Relaxed structures: Cu3Sn

The crystal structure of Cu3Sn at 3 GPa was changed from Pmmn to Fm-3m or P63/mmc. The composition was held, and the atoms and the lattice relaxed at 3 GPa within each structure's symmetry.

Cu3Sn (Fm-3m), at 3 GPa, relaxed in PBE (VASP):
{"group": "Fm-3m", "cell": {"a": 6.119}, "sites": [["Cu", "4b", 0, 0, 0.5], ["Cu", "8c", 0.25, 0.25, 0.25], ["Sn", "4a", 0, 0, 0]]}

Cu3Sn (P63/mmc), at 3 GPa, relaxed in PBE (VASP):
{"group": "P6_3/mmc", "cell": {"a": 5.558, "c": 4.271}, "sites": [["Cu", "6h", 0.1556, 0.3113, 0.75], ["Sn", "2c", "1/3", "2/3", 0.25]]}
